Relaxed structures: Pd3ZnO6

In Pd3ZnO6, one Zn atom in 4 was replaced by Cu or In. All runs used one cell of 40 atoms, in which the atoms and the lattice relaxed.

Pd3ZnO6 (Cmmm), relaxed in r2SCAN+D3(BJ)-ATM:
{"group": "Cmmm", "cell": {"a": 7.105, "b": 9.89, "c": 3.105}, "sites": [["O", "4j", 0, 0.15, 0.5], ["O", "8p", 0.2088, 0.3732, 0], ["Pd", "2b", 0, 0.5, 0], ["Pd", "4f", 0.25, 0.25, 0.5], ["Zn", "2a", 0, 0, 0]]}

Cu substituting for Zn in Pd3ZnO6 (Cmmm), 1 in 4, spin-polarized, relaxed in r2SCAN:
{"group": "Immm", "cell": {"a": 7.126, "b": 9.901, "c": 12.426}, "sites": [["Cu", "2a", 0, 0, 0], ["O", "8l", 0, 0.1468, 0.1211], ["O", "8l", 0, 0.1499, 0.3738], ["O", "8n", 0.2055, 0.3721, 0.5], ["O", "8n", 0.2091, 0.3734, 0], ["O", "16o", 0.2082, 0.373, 0.2502], ["Pd", "2b", 0, 0.5, 0.5], ["Pd", "2d", 0, 0.5, 0], ["Pd", "4j", 0, 0.5, 0.2504], ["Pd", "16o", 0.2495, 0.2503, 0.3753], ["Zn", "2c", 0, 0, 0.5], ["Zn", "4i", 0, 0, 0.2489]]}

Cu substituting for Zn in Pd3ZnO6 (Cmmm), 1 in 4, spin-polarized, relaxed in PBEsol:
{"group": "Immm", "cell": {"a": 7.085, "b": 9.858, "c": 12.422}, "sites": [["Cu", "2a", 0, 0, 0], ["O", "8l", 0, 0.1467, 0.1209], ["O", "8l", 0, 0.1497, 0.3737], ["O", "8n", 0.207, 0.3727, 0.5], ["O", "8n", 0.2099, 0.3737, 0], ["O", "16o", 0.2091, 0.3733, 0.2502], ["Pd", "2b", 0, 0.5, 0.5], ["Pd", "2d", 0, 0.5, 0], ["Pd", "4j", 0, 0.5, 0.2505], ["Pd", "16o", 0.2497, 0.2502, 0.3753], ["Zn", "2c", 0, 0, 0.5], ["Zn", "4i", 0, 0, 0.2491]]}

Cu substituting for Zn in Pd3ZnO6 (Cmmm), 1 in 4, spin-polarized, relaxed in r2SCAN+D3(BJ)-ATM:
{"group": "Immm", "cell": {"a": 7.113, "b": 9.886, "c": 12.399}, "sites": [["Cu", "2a", 0, 0, 0], ["O", "8l", 0, 0.1468, 0.1211], ["O", "8l", 0, 0.1499, 0.3738], ["O", "8n", 0.2058, 0.3723, 0.5], ["O", "8n", 0.2094, 0.3736, 0], ["O", "16o", 0.2085, 0.3732, 0.2502], ["Pd", "2b", 0, 0.5, 0.5], ["Pd", "2d", 0, 0.5, 0], ["Pd", "4j", 0, 0.5, 0.2504], ["Pd", "16o", 0.2496, 0.2503, 0.3753], ["Zn", "2c", 0, 0, 0.5], ["Zn", "4i", 0, 0, 0.2489]]}

In substituting for Zn in Pd3ZnO6 (Cmmm), 1 in 4, relaxed in r2SCAN:
{"group": "Immm", "cell": {"a": 7.111, "b": 9.935, "c": 12.605}, "sites": [["In", "2a", 0, 0, 0], ["O", "8l", 0, 0.1488, 0.3757], ["O", "8l", 0, 0.1512, 0.1285], ["O", "8n", 0.2079, 0.3724, 0], ["O", "8n", 0.2087, 0.3724, 0.5], ["O", "16o", 0.2078, 0.3724, 0.2498], ["Pd", "2b", 0, 0.5, 0.5], ["Pd", "2d", 0, 0.5, 0], ["Pd", "4j", 0, 0.5, 0.2491], ["Pd", "16o", 0.2489, 0.2491, 0.3745], ["Zn", "2c", 0, 0, 0.5], ["Zn", "4i", 0, 0, 0.255]]}

In substituting for Zn in Pd3ZnO6 (Cmmm), 1 in 4, relaxed in PBEsol:
{"group": "Immm", "cell": {"a": 7.078, "b": 9.884, "c": 12.601}, "sites": [["In", "2a", 0, 0, 0], ["O", "8l", 0, 0.1487, 0.3757], ["O", "8l", 0, 0.1519, 0.1289], ["O", "8n", 0.2089, 0.3724, 0.5], ["O", "8n", 0.2091, 0.373, 0], ["O", "16o", 0.2089, 0.3729, 0.25], ["Pd", "2b", 0, 0.5, 0.5], ["Pd", "2d", 0, 0.5, 0], ["Pd", "4j", 0, 0.5, 0.2493], ["Pd", "16o", 0.2489, 0.2489, 0.3745], ["Zn", "2c", 0, 0, 0.5], ["Zn", "4i", 0, 0, 0.2548]]}

In substituting for Zn in Pd3ZnO6 (Cmmm), 1 in 4, relaxed in r2SCAN+D3(BJ)-ATM:
{"group": "Immm", "cell": {"a": 7.101, "b": 9.92, "c": 12.574}, "sites": [["In", "2a", 0, 0, 0], ["O", "8l", 0, 0.1488, 0.3757], ["O", "8l", 0, 0.1513, 0.1285], ["O", "8n", 0.2082, 0.3726, 0], ["O", "8n", 0.2089, 0.3725, 0.5], ["O", "16o", 0.2081, 0.3726, 0.2499], ["Pd", "2b", 0, 0.5, 0.5], ["Pd", "2d", 0, 0.5, 0], ["Pd", "4j", 0, 0.5, 0.2491], ["Pd", "16o", 0.2489, 0.249, 0.3745], ["Zn", "2c", 0, 0, 0.5], ["Zn", "4i", 0, 0, 0.255]]}
